Relaxed structures: Pb2CGe

A uniaxial stress strained Pb2CGe along [0001]. Positive strain is tensile. Indices refer to the conventional cell of the ordered crystal (R3m). The atoms and the rest of the lattice relaxed, so that the only stress is the imposed one.

Pb2CGe (R3m), relaxed in r2SCAN (VASP):
{"group": "R3m", "cell": {"a": 4.092, "c": 20.852}, "sites": [["C", "3a", 0, 0, 0.9993], ["Ge", "3a", 0, 0, 0.4972], ["Pb", "3a", 0, 0, 0.3643], ["Pb", "3a", 0, 0, 0.8892]]}

Pb2CGe (R3m), -1.5% uniaxial strain along [0001], relaxed in r2SCAN (VASP):
{"group": "R3m", "cell": {"a": 4.108, "c": 20.54}, "sites": [["C", "3a", 0, 0, 0.9998], ["Ge", "3a", 0, 0, 0.4976], ["Pb", "3a", 0, 0, 0.3641], ["Pb", "3a", 0, 0, 0.8885]]}

Pb2CGe (R3m), -1.5% uniaxial strain along [0001], relaxed in PBEsol (VASP):
{"group": "R3m", "cell": {"a": 4.066, "c": 20.634}, "sites": [["C", "3a", 0, 0, 0], ["Ge", "3a", 0, 0, 0.4966], ["Pb", "3a", 0, 0, 0.3637], ["Pb", "3a", 0, 0, 0.8897]]}

Pb2CGe (R3m), -0.75% uniaxial strain along [0001], relaxed in r2SCAN (VASP):
{"group": "R3m", "cell": {"a": 4.1, "c": 20.696}, "sites": [["C", "3a", 0, 0, 0.9995], ["Ge", "3a", 0, 0, 0.4974], ["Pb", "3a", 0, 0, 0.3642], ["Pb", "3a", 0, 0, 0.8889]]}

Pb2CGe (R3m), -0.75% uniaxial strain along [0001], relaxed in PBEsol (VASP):
{"group": "R3m", "cell": {"a": 4.056, "c": 20.791}, "sites": [["C", "3a", 0, 0, 0.0003], ["Ge", "3a", 0, 0, 0.5036], ["Pb", "3a", 0, 0, 0.1099], ["Pb", "3a", 0, 0, 0.6362]]}

Pb2CGe (R3m), +0.75% uniaxial strain along [0001], relaxed in r2SCAN (VASP):
{"group": "R3m", "cell": {"a": 4.084, "c": 21.009}, "sites": [["C", "3a", 0, 0, 0.9991], ["Ge", "3a", 0, 0, 0.497], ["Pb", "3a", 0, 0, 0.3643], ["Pb", "3a", 0, 0, 0.8896]]}

Pb2CGe (R3m), +0.75% uniaxial strain along [0001], relaxed in PBEsol (VASP):
{"group": "R3m", "cell": {"a": 4.037, "c": 21.105}, "sites": [["C", "3a", 0, 0, 0.0007], ["Ge", "3a", 0, 0, 0.5041], ["Pb", "3a", 0, 0, 0.1091], ["Pb", "3a", 0, 0, 0.6361]]}

Pb2CGe (R3m), +1.5% uniaxial strain along [0001], relaxed in r2SCAN (VASP):
{"group": "R3m", "cell": {"a": 4.076, "c": 21.165}, "sites": [["C", "3a", 0, 0, 0.9989], ["Ge", "3a", 0, 0, 0.4968], ["Pb", "3a", 0, 0, 0.3643], ["Pb", "3a", 0, 0, 0.89]]}

Pb2CGe (R3m), +1.5% uniaxial strain along [0001], relaxed in PBEsol (VASP):
{"group": "R3m", "cell": {"a": 4.028, "c": 21.262}, "sites": [["C", "3a", 0, 0, 0.999], ["Ge", "3a", 0, 0, 0.4957], ["Pb", "3a", 0, 0, 0.3639], ["Pb", "3a", 0, 0, 0.8913]]}

Pb2CGe (R3m), +1.5% uniaxial strain along [0001], other dimensions held, relaxed in r2SCAN (VASP):
{"group": "R3m", "cell": {"a": 4.092, "c": 21.165}, "sites": [["C", "3a", 0, 0, 0.0011], ["Ge", "3a", 0, 0, 0.503], ["Pb", "3a", 0, 0, 0.1102], ["Pb", "3a", 0, 0, 0.6357]]}

Pb2CGe (R3m), +1.5% uniaxial strain along [0001], other dimensions held, relaxed in PBEsol (VASP):
{"group": "R3m", "cell": {"a": 4.047, "c": 21.262}, "sites": [["C", "3a", 0, 0, 0.001], ["Ge", "3a", 0, 0, 0.504], ["Pb", "3a", 0, 0, 0.1088], ["Pb", "3a", 0, 0, 0.6362]]}
